Relaxed structures: ZrSnSSe3

Sheets with different numbers of (100) layers were taken from layered ZrSnSSe3, stacked as in the bulk. Indices refer to the conventional cell of the ordered crystal (Cm). Each sheet stands free in vacuum, and its atoms and in-plane lattice relaxed.

ZrSnSSe3 (Cm), relaxed in LDA (CP2K):
{"group": "Cm", "cell": {"a": 13.615, "b": 3.72, "c": 12.93, "beta": 118.83}, "sites": [["S", "2a", 0.1165, 0.5, 0.1487], ["S", "2a", 0.3874, 0, 0.3649], ["Se", "2a", 0.13, 0, 0.899], ["Se", "2a", 0.1325, 0, 0.3908], ["Se", "2a", 0.1385, 0.5, 0.6509], ["Se", "2a", 0.3599, 0.5, 0.102], ["Se", "2a", 0.3673, 0, 0.8532], ["Se", "2a", 0.3694, 0.5, 0.5924], ["Sn", "2a", 0.0009, 0, 0.0042], ["Sn", "2a", 0.4963, 0, 0.7468], ["Zr", "2a", 0.011, 0, 0.4982], ["Zr", "2a", 0.4902, 0, 0.2487]]}

A sheet of ZrSnSSe3 (Cm), 1 layer, relaxed in LDA (CP2K):
12
Lattice="3.7205 0 0 0 12.856 0 0 0 16.3306" pbc="T T F"
Se 0 2.234 6.414
Se 1.86 11.778 6.519
Se 0 8.421 6.695
S 1.86 5.523 6.951
Zr 1.86 3.269 7.973
Sn 0 0.042 8.081
Sn 1.86 9.631 8.145
Zr 0 6.341 8.494
S 1.86 1.129 9.453
Se 0 4.057 9.735
Se 0 10.762 9.701
Se 1.86 7.521 9.959

A sheet of ZrSnSSe3 (Cm), 2 layers, relaxed in LDA (CP2K):
24
Lattice="3.7236 0 0 0 12.8896 0 0 0 22.3522" pbc="T T F"
Se 0 2.219 6.513
Se 0 8.45 6.645
Se 1.862 11.838 6.564
S 1.862 5.45 6.916
Zr 1.862 3.253 8.085
Sn 1.862 9.644 8.116
Sn 0 0.037 8.152
Zr 0 6.342 8.402
S 1.862 1.116 9.554
Se 0 10.736 9.707
Se 0 4.125 9.796
Se 1.862 7.496 9.887
Se 1.862 11.875 12.447
Se 0 8.59 12.586
Se 1.862 5.231 12.669
S 0 2.251 12.874
Zr 0 0.028 13.989
Sn 0 6.398 14.173
Sn 1.862 9.682 14.16
Zr 1.862 3.104 14.393
S 0 10.799 15.508
Se 1.862 0.868 15.724
Se 1.862 7.515 15.743
Se 0 4.259 15.895
